Crystal record: Mg2ScO4 (I4/mmm)

Mg2ScO4 was modelled from Ca2AlO4 (I4/mmm) by replacing Ca by Mg, then replacing Al by Sc.

Structure relaxed by r2SCAN in the program VASP. Also run on that structure: RPA@r2SCAN (VASP). Relaxed separately: the machine-learned potential MACE-MPA-0 and optPBE-vdW (VASP).

Computing times, on virtual CPUs of a shared Intel Xeon server
Method | k-points | One run
r2SCAN (VASP) | 11×11×11 | 4.2 min on 1 CPU
optPBE-vdW (VASP) | 11×11×11 | 3 min on 1 CPU
RPA@r2SCAN (VASP) | n/a | 46 min on 16 CPUs
MACE-MPA-0 | n/a | under 1 s on 1 CPU
One run is the wall time to compute the 7-atom cell from scratch, at fixed geometry with those k-points, plus any analysis of its bands, orbitals and charges, which differs between methods. The RPA's time for a cell covers about twenty starts of its program, on the primitive cell and several k-meshes, which count as one run.

A machine-learned potential finds that this structure, once disturbed, distorts and gains at least 369 meV per atom. The RPA's numerical error is about 5 meV per atom in a crystal with a clear gap and 15 in one without, or at times three times that, so it doesn't resolve smaller differences. optPBE-vdW is a nonlocal van der Waals functional whose exchange was fitted to molecular dimers. The density of states is a broadened average over interpolated bands, and can be 20% or more from the value at the Fermi level itself.

The crystal is tetragonal, I4/mmm (No. 139), with a = 3.997 Å, c = 10.757 Å. Its sites are O 4c (0, 1/2, 0), 4e (0, 0, 0.1924); Sc 2a (0, 0, 0); Mg 4e (0, 0, 0.3668).

Method | Formation energy (eV/atom) | Volume per atom (Å³) | Density of states at E_F (states/eV per atom)
r2SCAN | −2.423 | 12.27 | 0.75
RPA@r2SCAN | −2.442 | n/a | n/a
MACE-MPA-0 | −2.359 | 12.55 | n/a
optPBE-vdW | n/a | 12.57 | 0.78

It has no band gap in r2SCAN, and the states at the Fermi level are mainly O p.

At 0 K, MACE-MPA-0 finds it unstable, with imaginary vibration at the zone centre (down to 230i cm⁻¹).